Relaxed structures: Ge2N2O

A uniaxial stress strained Ge2N2O along [100]. Positive strain is tensile. The atoms and the rest of the lattice relaxed, so that the only stress is the imposed one.

Ge2N2O (Cmc21), -1.5% uniaxial strain along [100], relaxed in HSE06 (VASP):
{"group": "Cmc2_1", "cell": {"a": 9.211, "b": 5.81, "c": 5.136}, "sites": [["Ge", "8b", 0.177, 0.1522, 0.4965], ["N", "8b", 0.2106, 0.1268, 0.844], ["O", "4a", 0, 0.2354, 0.4181]]}

Ge2N2O (Cmc21), -1.5% uniaxial strain along [100], relaxed in PBEsol (GPAW):
{"group": "Cmc2_1", "cell": {"a": 9.234, "b": 5.817, "c": 5.151}, "sites": [["Ge", "8b", 0.1748, 0.1548, 0.4974], ["N", "8b", 0.2028, 0.1307, 0.8496], ["O", "4a", 0, 0.2539, 0.405]]}

Ge2N2O (Cmc21), -1.5% uniaxial strain along [100], relaxed in r2SCAN (VASP):
{"group": "Cmc2_1", "cell": {"a": 9.199, "b": 5.802, "c": 5.138}, "sites": [["Ge", "8b", 0.1761, 0.1532, 0.497], ["N", "8b", 0.2066, 0.1289, 0.8466], ["O", "4a", 0, 0.2441, 0.412]]}

Ge2N2O (Cmc21), -0.75% uniaxial strain along [100], relaxed in HSE06 (VASP):
{"group": "Cmc2_1", "cell": {"a": 9.281, "b": 5.797, "c": 5.131}, "sites": [["Ge", "8b", 0.1765, 0.1527, 0.4963], ["N", "8b", 0.2112, 0.1267, 0.8437], ["O", "4a", 0, 0.2337, 0.4191]]}

Ge2N2O (Cmc21), -0.75% uniaxial strain along [100], relaxed in PBEsol (GPAW):
{"group": "Cmc2_1", "cell": {"a": 9.305, "b": 5.807, "c": 5.147}, "sites": [["Ge", "8b", 0.1744, 0.1552, 0.4972], ["N", "8b", 0.2038, 0.1305, 0.8493], ["O", "4a", 0, 0.2519, 0.4059]]}

Ge2N2O (Cmc21), -0.75% uniaxial strain along [100], relaxed in r2SCAN (VASP):
{"group": "Cmc2_1", "cell": {"a": 9.27, "b": 5.793, "c": 5.134}, "sites": [["Ge", "8b", 0.1756, 0.1535, 0.4968], ["N", "8b", 0.2075, 0.1288, 0.8462], ["O", "4a", 0, 0.2419, 0.413]]}

Ge2N2O (Cmc21), +0.75% uniaxial strain along [100], relaxed in HSE06 (VASP):
{"group": "Cmc2_1", "cell": {"a": 9.421, "b": 5.773, "c": 5.123}, "sites": [["Ge", "8b", 0.1756, 0.1537, 0.4957], ["N", "8b", 0.2125, 0.1262, 0.8427], ["O", "4a", 0, 0.2305, 0.422]]}

Ge2N2O (Cmc21), +0.75% uniaxial strain along [100], relaxed in PBEsol (GPAW):
{"group": "Cmc2_1", "cell": {"a": 9.445, "b": 5.784, "c": 5.138}, "sites": [["Ge", "8b", 0.1735, 0.1561, 0.4968], ["N", "8b", 0.2053, 0.1301, 0.8486], ["O", "4a", 0, 0.2486, 0.4081]]}

Ge2N2O (Cmc21), +0.75% uniaxial strain along [100], relaxed in r2SCAN (VASP):
{"group": "Cmc2_1", "cell": {"a": 9.41, "b": 5.77, "c": 5.126}, "sites": [["Ge", "8b", 0.1748, 0.1544, 0.4963], ["N", "8b", 0.209, 0.1284, 0.8454], ["O", "4a", 0, 0.2384, 0.4155]]}

Ge2N2O (Cmc21), +1.5% uniaxial strain along [100], relaxed in HSE06 (VASP):
{"group": "Cmc2_1", "cell": {"a": 9.491, "b": 5.758, "c": 5.118}, "sites": [["Ge", "8b", 0.1751, 0.1543, 0.4954], ["N", "8b", 0.2129, 0.1261, 0.8423], ["O", "4a", 0, 0.2291, 0.4235]]}

Ge2N2O (Cmc21), +1.5% uniaxial strain along [100], relaxed in PBEsol (GPAW):
{"group": "Cmc2_1", "cell": {"a": 9.516, "b": 5.772, "c": 5.134}, "sites": [["Ge", "8b", 0.1731, 0.1566, 0.4966], ["N", "8b", 0.206, 0.13, 0.8483], ["O", "4a", 0, 0.2469, 0.4092]]}

Ge2N2O (Cmc21), +1.5% uniaxial strain along [100], relaxed in r2SCAN (VASP):
{"group": "Cmc2_1", "cell": {"a": 9.48, "b": 5.756, "c": 5.121}, "sites": [["Ge", "8b", 0.1743, 0.1551, 0.4961], ["N", "8b", 0.2095, 0.1282, 0.8451], ["O", "4a", 0, 0.2371, 0.4165]]}

Ge2N2O (Cmc21), +1.5% uniaxial strain along [100], other dimensions held, relaxed in HSE06 (VASP):
{"group": "Cmc2_1", "cell": {"a": 9.491, "b": 5.785, "c": 5.127}, "sites": [["Ge", "8b", 0.1756, 0.1533, 0.4954], ["N", "8b", 0.2141, 0.1256, 0.8418], ["O", "4a", 0, 0.2258, 0.4246]]}

Ge2N2O (Cmc21), +1.5% uniaxial strain along [100], other dimensions held, relaxed in PBEsol (GPAW):
{"group": "Cmc2_1", "cell": {"a": 9.516, "b": 5.795, "c": 5.143}, "sites": [["Ge", "8b", 0.1736, 0.1557, 0.4967], ["N", "8b", 0.2071, 0.1294, 0.8478], ["O", "4a", 0, 0.2441, 0.4101]]}

Ge2N2O (Cmc21), +1.5% uniaxial strain along [100], other dimensions held, relaxed in r2SCAN (VASP):
{"group": "Cmc2_1", "cell": {"a": 9.48, "b": 5.782, "c": 5.13}, "sites": [["Ge", "8b", 0.1748, 0.154, 0.4961], ["N", "8b", 0.2107, 0.1278, 0.8445], ["O", "4a", 0, 0.2336, 0.4178]]}
